Crystal record: GdRu2Zn10 (Cmcm)

The starting structure is that of LaRu2Al10 (Cmcm), with La replaced by Gd, and Al replaced by Zn.

VASP relaxed the atoms and the lattice in PBE+U, with PBE PAW potentials (Zn, Ru_pv, Gd), a 520 eV cutoff, Gaussian smearing of 0.1 eV, U = 6 eV on Gd f and 4×4×3 k-points along the computed cell's own vectors. The spins are collinear and spin–orbit coupling is left out, so no moment has an orbital part. An atom's moment is the part within a sphere round it, so the atoms' moments needn't add up to the cell's. In a test, a search of spin orders like the one below ended with antiparallel spins for three in four known antiferromagnets, and with parallel ones for seven in eight ferromagnets.

Computing times, on virtual CPUs of a shared server
Method | k-points | Work | Runs | Total CPU time
PBE+U (VASP) | 4×4×3 | 1 cell of 26 atoms, relaxed | 3 | 5.4 h
A total includes any relaxation, mostly from another method's geometry, and further runs for band edges, spin states, other properties or references, whose cells and meshes can differ.

The PBE+U formation energy is against the pure elements, each relaxed by the same method, and has no fitted corrections. In a test on known compounds, such values lay typically 0.05 eV per atom from measured enthalpies, and over 0.18 in one case of ten. It doesn't show whether the crystal is stable against other compounds.

The crystal is orthorhombic (Cmcm). Its 26-atom cell in JSON:
{"lattice_angstrom": [[4.4293, -5.3288, 0.0], [4.4293, 5.3288, 0.0], [0.0, 0.0, 8.8254]], "species": ["Zn", "Zn", "Zn", "Zn", "Zn", "Zn", "Zn", "Zn", "Zn", "Zn", "Zn", "Zn", "Zn", "Zn", "Zn", "Zn", "Zn", "Zn", "Zn", "Zn", "Ru", "Ru", "Ru", "Ru", "Gd", "Gd"], "fractional": [[0.6255, 0.3745, 0.528], [0.3745, 0.6255, 0.472], [0.3745, 0.6255, 0.028], [0.6255, 0.3745, 0.972], [0.2328, 0.2328, 0.5], [0.7672, 0.7672, 0.5], [0.7672, 0.7672, 0.0], [0.2328, 0.2328, 0.0], [0.8607, 0.1393, 0.0987], [0.1393, 0.8607, 0.9013], [0.1393, 0.8607, 0.5987], [0.8607, 0.1393, 0.4013], [0.8517, 0.6049, 0.75], [0.1483, 0.3951, 0.25], [0.3951, 0.1483, 0.75], [0.6049, 0.8517, 0.25], [0.2112, 0.4778, 0.75], [0.7888, 0.5222, 0.25], [0.5222, 0.7888, 0.75], [0.4778, 0.2112, 0.25], [0.0, 0.5, 0.5], [0.0, 0.5, 0.0], [0.5, 0.0, 0.0], [0.5, 0.0, 0.5], [0.8609, 0.1391, 0.75], [0.1391, 0.8609, 0.25]]}

Spin moments in μB, in the same order of atoms:
PBE+U: 0.01 0.01 0.01 0.01 0.00 0.00 0.00 0.00 0.01 0.01 0.01 0.01 0.01 0.01 0.01 0.01 0.01 0.01 0.01 0.01 0.06 0.06 0.06 0.06 6.96 6.96

Net spin moment of the 26-atom cell: PBE+U gives 15.29 μB
Formation energy: PBE+U gives −0.158 eV/atom
Volume: PBE+U gives 16.02 Å³ per atom

In PBE+U the state given has parallel spins, and no gap or one of under 0.1 eV. Its spins started with sizes of 7 μB on Gd. The crystal was first relaxed from a start with parallel spins, and one other pattern of signs was then tried at that geometry. The first state is the one given. The other had antiparallel spins that cancel, and lay 14 meV per atom of Gd above it. An order that wasn't tried may lie lower. The relaxation kept the symmetry of the atoms and their starting spins. Any distortions of under 0.02 Å were then averaged out.